Computed properties of Mn6Fe5Ge (Cmmm)

This crystal was modelled from Mn6Co5Ge (Cmmm) by replacing Co by Fe.

How was it computed?
PBEsol: plane-wave DFT (VASP), gave the structure
PET-OMat-S: machine-learned potential, relaxed for itself
r2SCAN: meta-GGA DFT (VASP), at the PBEsol geometry

Computing times, on virtual CPUs of a shared Intel Xeon server
Method | k-points | One run
PBEsol (VASP) | 8×8×6 | not given
r2SCAN (VASP) | 8×8×6 | not given
PET-OMat-S | n/a | under 1 s on 1 CPU
PBEsol+DMFT (w2dynamics) | 10×6×10 | 17 min on 16 CPUs
One run is the wall time to compute the 12-atom cell from scratch, at fixed geometry with those k-points, plus any analysis of its bands, orbitals and charges, which differs between methods. DMFT's k-points and times are for primitive cells, which can have fewer atoms, and one run covers its bands and all the iterations of its loop.

The formation energy's elemental references include antiferromagnetic fcc Mn. The density of states is a broadened average over interpolated bands, and can be 20% or more from the value at the Fermi level itself. The spins were started parallel, and another order may lie lower.

Where are the atoms?
data_Mn6Fe5Ge
_symmetry_space_group_name_H-M 'Cmmm'
_symmetry_Int_Tables_number 65
_cell_length_a 3.939
_cell_length_b 11.821
_cell_length_c 5.627
_cell_angle_alpha 90
_cell_angle_beta 90
_cell_angle_gamma 90
loop_
_atom_site_label
_atom_site_fract_x
_atom_site_fract_y
_atom_site_fract_z
Mn1 0 0 0.2373
Mn2 0 0.3306 0.2439
Fe1 0 0.5 0
Fe2 0 0.1673 0
Fe3 0 0.1654 0.5
Ge1 0 0.5 0.5

What does the calculation predict?
Property | PBEsol | PET-OMat-S | r2SCAN
Formation energy (eV/atom) | 0.026 | 0.015 | n/a
Spin moment per atom (μB) | 1.41 | n/a | 1.68
Volume per atom (Å³) | 10.92 | 11.49 | n/a
Bulk modulus (GPa) | n/a | 165 | n/a
Density of states within 0.4 eV of E_F (states/eV per atom) | 1.21 | n/a | 0.82

It has no band gap in PBEsol, and the states at the Fermi level are mainly Mn d and Fe d. Dynamical mean-field theory (PBEsol+DMFT in w2dynamics; U = 6.6 eV and J = 0.82 eV on Fe d; U = 6 eV and J = 0.76 eV on Mn d) describes the paramagnet at 600 K. Such results depend on U and J. The paramagnet is a bad metal, in which d electrons of Fe scatter too strongly to form quasiparticles, so it has no mass enhancement. It has unscreened d moments of up to 1.8 μB.

What is known of its stability?
At 0 K, PET-OMat-S finds no imaginary vibration at the zone centre. In PBEsol it is unstable against its elements.